Relaxed structures: Fe2PtNi9

In Fe2PtNi9, every Fe atom was replaced by Mn or Co. Each began in the structure of Fe2PtNi9, and the atoms and the lattice relaxed within its symmetry.

Mn2PtNi9 (P4/mmm), spin-polarized, relaxed in PBEsol (VASP):
{"group": "P4/mmm", "cell": {"a": 3.541, "c": 10.636}, "sites": [["Mn", "2g", 0, 0, 0.3372], ["Ni", "1c", 0.5, 0.5, 0], ["Ni", "2e", 0, 0.5, 0.5], ["Ni", "2h", 0.5, 0.5, 0.3365], ["Ni", "4i", 0, 0.5, 0.1731], ["Pt", "1a", 0, 0, 0]]}

Co2PtNi9 (P4/mmm), spin-polarized, relaxed in PBEsol (VASP):
{"group": "P4/mmm", "cell": {"a": 3.519, "c": 10.484}, "sites": [["Co", "2g", 0, 0, 0.3366], ["Ni", "1c", 0.5, 0.5, 0], ["Ni", "2e", 0, 0.5, 0.5], ["Ni", "2h", 0.5, 0.5, 0.3385], ["Ni", "4i", 0, 0.5, 0.1773], ["Pt", "1a", 0, 0, 0]]}
